Relaxed structures: Ga5As2Sb3

In Ga5As2Sb3, every Ga atom was replaced by Al or In. Each began in the structure of Ga5As2Sb3, and the atoms and the lattice relaxed within its symmetry.

Ga5As2Sb3 (R3m), relaxed in vdW-DF-cx (SIESTA):
{"group": "R3m", "cell": {"a": 4.253, "c": 52.055}, "sites": [["As", "3a", 0, 0, 0.7493], ["As", "3a", 0, 0, 0.9507], ["Ga", "3a", 0, 0, 0.1998], ["Ga", "3a", 0, 0, 0.4015], ["Ga", "3a", 0, 0, 0.603], ["Ga", "3a", 0, 0, 0.797], ["Ga", "3a", 0, 0, 0.9985], ["Sb", "3a", 0, 0, 0.1487], ["Sb", "3a", 0, 0, 0.3501], ["Sb", "3a", 0, 0, 0.5515]]}

Al5As2Sb3 (R3m), relaxed in vdW-DF-cx (SIESTA):
{"group": "R3m", "cell": {"a": 4.252, "c": 52.173}, "sites": [["Al", "3a", 0, 0, 0.0017], ["Al", "3a", 0, 0, 0.2033], ["Al", "3a", 0, 0, 0.3968], ["Al", "3a", 0, 0, 0.5984], ["Al", "3a", 0, 0, 0.8001], ["As", "3a", 0, 0, 0.0494], ["As", "3a", 0, 0, 0.251], ["Sb", "3a", 0, 0, 0.4482], ["Sb", "3a", 0, 0, 0.6498], ["Sb", "3a", 0, 0, 0.8514]]}

In5As2Sb3 (R3m), relaxed in vdW-DF-cx (SIESTA):
{"group": "R3m", "cell": {"a": 4.534, "c": 55.548}, "sites": [["As", "3a", 0, 0, 0.0495], ["As", "3a", 0, 0, 0.251], ["In", "3a", 0, 0, 0.0015], ["In", "3a", 0, 0, 0.203], ["In", "3a", 0, 0, 0.397], ["In", "3a", 0, 0, 0.5985], ["In", "3a", 0, 0, 0.8001], ["Sb", "3a", 0, 0, 0.4484], ["Sb", "3a", 0, 0, 0.6498], ["Sb", "3a", 0, 0, 0.8512]]}

In5As2Sb3 (R3m), held on the lattice of Ga5As2Sb3, relaxed in r2SCAN (VASP):
{"group": "R3m", "cell": {"a": 4.212, "c": 51.625}, "sites": [["As", "3a", 0, 0, 0.05], ["As", "3a", 0, 0, 0.2517], ["In", "3a", 0, 0, 0.0018], ["In", "3a", 0, 0, 0.2035], ["In", "3a", 0, 0, 0.3964], ["In", "3a", 0, 0, 0.5981], ["In", "3a", 0, 0, 0.8002], ["Sb", "3a", 0, 0, 0.4478], ["Sb", "3a", 0, 0, 0.6494], ["Sb", "3a", 0, 0, 0.8511]]}

In5As2Sb3 (R3m), held on the lattice of Ga5As2Sb3, relaxed in PBEsol (VASP):
{"group": "R3m", "cell": {"a": 4.201, "c": 51.445}, "sites": [["As", "3a", 0, 0, 0.0501], ["As", "3a", 0, 0, 0.2518], ["In", "3a", 0, 0, 0.0018], ["In", "3a", 0, 0, 0.2036], ["In", "3a", 0, 0, 0.3963], ["In", "3a", 0, 0, 0.5981], ["In", "3a", 0, 0, 0.8002], ["Sb", "3a", 0, 0, 0.4477], ["Sb", "3a", 0, 0, 0.6494], ["Sb", "3a", 0, 0, 0.8511]]}

In5As2Sb3 (R3m), held on the lattice of Ga5As2Sb3, relaxed in vdW-DF-cx (SIESTA):
{"group": "R3m", "cell": {"a": 4.253, "c": 52.056}, "sites": [["As", "3a", 0, 0, 0.7483], ["As", "3a", 0, 0, 0.95], ["In", "3a", 0, 0, 0.1998], ["In", "3a", 0, 0, 0.4019], ["In", "3a", 0, 0, 0.6036], ["In", "3a", 0, 0, 0.7965], ["In", "3a", 0, 0, 0.9982], ["Sb", "3a", 0, 0, 0.1489], ["Sb", "3a", 0, 0, 0.3506], ["Sb", "3a", 0, 0, 0.5522]]}
